Crystal record: Hf3Zr2C4N (R3m)

The starting structure is that of HfC (Fm-3m), with 1/5 of the C replaced by N and 2/5 of the Hf replaced by Zr in one ordered arrangement.

Method
PBEsol: plane-wave DFT (Quantum ESPRESSO), gave the structure
SevenNet-l3i5: machine-learned potential, relaxed for itself

Computing times, on virtual CPUs of a shared server
Method | k-points | One run
PBEsol (Quantum ESPRESSO) | 11×11×11 | 8.9 min on 8 CPUs
LAK (VASP) | 11×11×11 | not given
SevenNet-l3i5 | n/a | under 1 s on 1 CPU
One run is the wall time to compute the 10-atom cell from scratch, at fixed geometry with those k-points, plus any analysis of its bands, orbitals and charges, which differs between methods.

The formation energy's elemental references include diamond-cubic C. The density of states is a broadened average over interpolated bands, and can be 20% or more from the value at the Fermi level itself.

Structure
data_Hf3Zr2C4N
_symmetry_space_group_name_H-M 'R3m'
_symmetry_Int_Tables_number 160
_cell_length_a 3.265
_cell_length_b 3.265
_cell_length_c 39.899
_cell_angle_alpha 90
_cell_angle_beta 90
_cell_angle_gamma 120
loop_
_atom_site_label
_atom_site_fract_x
_atom_site_fract_y
_atom_site_fract_z
C1 0 0 0.2986
C2 0 0 0.5012
C3 0 0 0.1007
C4 0 0 0.7007
N1 0 0 0.8989
Zr1 0 0 0.0006
Zr2 0 0 0.6003
Hf1 0 0 0.199
Hf2 0 0 0.7996
Hf3 0 0 0.4004

Stability
At 0 K, SevenNet-l3i5 finds no imaginary vibration in a supercell of 40 atoms.

Properties
Property | PBEsol | SevenNet-l3i5
Formation energy (eV/atom) | −1.212 | −1.145
Volume per atom (Å³) | 12.28 | 12.66
Bulk modulus (GPa) | n/a | 232
Density of states at E_F (states/eV per atom) | 0.16 | n/a

It has no band gap in PBEsol, and the states at the Fermi level are mainly C p, Zr d and Hf d.